Relaxed structures: Bi2Pd

In Bi2Pd, every Bi atom was replaced by Ti, Cd, Sn or Pb. Each began in the structure of Bi2Pd, and the atoms and the lattice relaxed within its symmetry.

Bi2Pd (I4/mmm), relaxed in rev-vdW-DF2 (VASP):
{"group": "I4/mmm", "cell": {"a": 3.402, "c": 12.858}, "sites": [["Bi", "4e", 0, 0, 0.3631], ["Pd", "2a", 0, 0, 0]]}

Bi2Pd (I4/mmm), relaxed in optB88-vdW (SIESTA):
{"group": "I4/mmm", "cell": {"a": 3.446, "c": 13.074}, "sites": [["Bi", "4e", 0, 0, 0.3635], ["Pd", "2a", 0, 0, 0]]}

Ti2Pd (I4/mmm), relaxed in rev-vdW-DF2 (VASP):
{"group": "I4/mmm", "cell": {"a": 3.098, "c": 9.884}, "sites": [["Pd", "2a", 0, 0, 0], ["Ti", "4e", 0, 0, 0.3355]]}

Cd2Pd (I4/mmm), relaxed in optB88-vdW (SIESTA):
{"group": "I4/mmm", "cell": {"a": 3.318, "c": 10.214}, "sites": [["Cd", "4e", 0, 0, 0.3443], ["Pd", "2a", 0, 0, 0]]}

Sn2Pd (I4/mmm), unstable to distortion according to a learned potential, relaxed in optB88-vdW (SIESTA):
{"group": "I4/mmm", "cell": {"a": 3.312, "c": 12.698}, "sites": [["Pd", "2a", 0, 0, 0], ["Sn", "4e", 0, 0, 0.3619]]}

Pb2Pd (I4/mmm), unstable to distortion according to a learned potential, relaxed in optB88-vdW (SIESTA):
{"group": "I4/mmm", "cell": {"a": 3.446, "c": 12.913}, "sites": [["Pb", "4e", 0, 0, 0.3637], ["Pd", "2a", 0, 0, 0]]}

Sn2Pd (I4/mmm), held on the lattice of Bi2Pd, relaxed in rev-vdW-DF2 (VASP):
{"group": "I4/mmm", "cell": {"a": 3.402, "c": 12.86}, "sites": [["Pd", "2a", 0, 0, 0], ["Sn", "4e", 0, 0, 0.3702]]}

Sn2Pd (I4/mmm), held on the lattice of Bi2Pd, relaxed in optB88-vdW (SIESTA):
{"group": "I4/mmm", "cell": {"a": 3.447, "c": 13.072}, "sites": [["Pd", "2a", 0, 0, 0], ["Sn", "4e", 0, 0, 0.3706]]}
